Relaxed structures: InB2N2Sb

Hydrostatic pressure was applied to InB2N2Sb. The atoms and the lattice relaxed at each pressure.

InB2N2Sb (Cm), at 3 GPa, relaxed in PBEsol (VASP):
{"group": "Cm", "cell": {"a": 9.396, "b": 2.622, "c": 7.192, "beta": 102.47}, "sites": [["B", "2a", 0.1445, 0.5, 0.4244], ["B", "2a", 0.3495, 0, 0.6315], ["In", "2a", 0.1143, 0, 0.9043], ["N", "2a", 0.2054, 0, 0.4902], ["N", "2a", 0.4101, 0.5, 0.6916], ["Sb", "2a", 0.4384, 0, 0.1904]]}

InB2N2Sb (Cm), at 6 GPa, relaxed in PBEsol (VASP):
{"group": "Cm", "cell": {"a": 9.229, "b": 2.615, "c": 6.934, "beta": 101.15}, "sites": [["B", "2a", 0.1415, 0.5, 0.4256], ["B", "2a", 0.3506, 0, 0.631], ["In", "2a", 0.119, 0, 0.9033], ["N", "2a", 0.2039, 0, 0.4917], ["N", "2a", 0.4123, 0.5, 0.6904], ["Sb", "2a", 0.4348, 0, 0.1904]]}

InB2N2Sb (Cm), at 9 GPa, relaxed in PBEsol (VASP):
{"group": "Cm", "cell": {"a": 9.119, "b": 2.608, "c": 6.752, "beta": 100.31}, "sites": [["B", "2a", 0.1395, 0.5, 0.4261], ["B", "2a", 0.3514, 0, 0.6307], ["In", "2a", 0.1222, 0, 0.9032], ["N", "2a", 0.203, 0, 0.4925], ["N", "2a", 0.4137, 0.5, 0.6898], ["Sb", "2a", 0.4323, 0, 0.1902]]}
